Relaxed structures: LaCrO4

In LaCrO4, the spins of the Cr atoms were started parallel, alternating in sign from one plane of Cr to the next, or absent. Indices refer to the conventional cell of the ordered crystal (I41/a). The atoms, the lattice and the sizes of the moments relaxed in each state.

LaCrO4 (I41/a), spins ferromagnetic, relaxed in r2SCAN (VASP):
{"group": "I4_1/a", "origin": 2, "cell": {"a": 5.187, "c": 11.958}, "sites": [["Cr", "4a", 0, 0.25, 0.125], ["La", "4b", 0, 0.25, 0.625], ["O", "16f", 0.1254, 0.0024, 0.7998]]}

LaCrO4 (I41/a), spins ferromagnetic, relaxed in PBEsol (VASP):
{"group": "I4_1/a", "origin": 2, "cell": {"a": 5.143, "c": 11.854}, "sites": [["Cr", "4a", 0, 0.25, 0.125], ["La", "4b", 0, 0.25, 0.625], ["O", "16f", 0.1249, 0.0018, 0.7988]]}

LaCrO4 (I41/a), spins alternating (001) planes, relaxed in r2SCAN (VASP):
{"group": "I4_1/a", "origin": 2, "cell": {"a": 5.188, "c": 11.961}, "sites": [["Cr", "4a", 0, 0.25, 0.125], ["La", "4b", 0, 0.25, 0.625], ["O", "16f", 0.1256, 0.0023, 0.7998]]}

LaCrO4 (I41/a), spins alternating (001) planes, relaxed in PBEsol (VASP):
{"group": "I4_1/a", "origin": 2, "cell": {"a": 5.144, "c": 11.862}, "sites": [["Cr", "4a", 0, 0.25, 0.125], ["La", "4b", 0, 0.25, 0.625], ["O", "16f", 0.1253, 0.0022, 0.7993]]}

LaCrO4 (I41/a), no spin, relaxed in r2SCAN (VASP):
{"group": "I4_1/a", "origin": 2, "cell": {"a": 5.186, "c": 11.925}, "sites": [["Cr", "4a", 0, 0.25, 0.125], ["La", "4b", 0, 0.25, 0.625], ["O", "16f", 0.125, 0.0012, 0.7993]]}

LaCrO4 (I41/a), no spin, relaxed in PBEsol (VASP):
{"group": "I4_1/a", "origin": 2, "cell": {"a": 5.144, "c": 11.827}, "sites": [["Cr", "4a", 0, 0.25, 0.125], ["La", "4b", 0, 0.25, 0.625], ["O", "16f", 0.1249, 0.0015, 0.799]]}
